Au3Zn (P4/mmm)

The starting structure is a calculated one from the Alexandria database (agm003185613).

The geometry is from r2SCAN (500 eV cutoff) under symmetry constraints. Values from PBEsol follow a separate relaxation.

Computing times, on virtual CPUs of a shared AMD EPYC server
Method | k-points | One run
r2SCAN | 13×13×6 | 38 s on 1 CPU
PBEsol | 13×13×6 | 31 s on 1 CPU
r2SCAN+SOC | 13×13×6 | 69 s on 1 CPU
HISS | 11×11×5 | 39 s on 4 CPUs
HSE06 | 11×11×5 | 38 s on 4 CPUs
One run is the wall time to compute the 4-atom cell from scratch, at fixed geometry with those k-points, plus any analysis of its bands, orbitals and charges, which differs between methods.

The plasma energy is the unscreened one, from the bands' slopes on the Fermi surface, which was sampled on a fine grid of its own, and not on the k-mesh. It is not the plasmon's energy, which is shifted by transitions between bands. Among metals that have been measured, Drude fits to optical data mostly come within 10% of such values for simple and noble metals. They are up to about 40% lower for transition metals and their compounds, and lower still for strongly correlated ones. The mean over directions is a root mean square. Spin-orbit coupling can matter with Au: in tests on metals with 5d elements, it lowered the plasma energy by 5% typically and 17% at most. The resistivity is only the part that phonons cause in a perfect, ordered crystal, by the Boltzmann equation with harmonic phonons and no thermal expansion. In tests, half of 74 compounds measured 1.1 to 2 times r2SCAN's value, or 1.2 to 2.1 times PBEsol's, in part from their defects. A quarter measured more, carbides often several times as much, and a few about a third less than was computed. Spin-orbit coupling is left out, and can matter with Au: in tests with Ta, W, Re, Ir and Pt, leaving it out put the resistivity 4 to 36% low. The mean over directions is the inverse of the mean conductivity, and is near a polycrystal's value.

The crystal is tetragonal (P4/mmm). Its primitive cell in fractional coordinates:
a, b, c = 3.031, 3.031, 7.213 Å; α, β, γ = 90°, 90°, 90°
Zn 0 0 0.5
Au 0 0 0
Au 0.5 0.5 0.2741
Au 0.5 0.5 0.7259

At 0 K, r2SCAN finds no imaginary vibration in a supercell of 128 atoms.

Formation energy (eV/atom): r2SCAN gives −0.125, PBEsol gives −0.125
Volume per atom (Å³): r2SCAN gives 16.56, PBEsol gives 16.14
Resistivity from phonons at 300 K (mean over directions), in μΩ cm: r2SCAN gives 7.36, PBEsol gives 6.19
Drude plasma energy (mean over directions), in eV: r2SCAN gives 8.52, PBEsol gives 8.43

It has no band gap in r2SCAN. It has none in HISS or HSE06 either.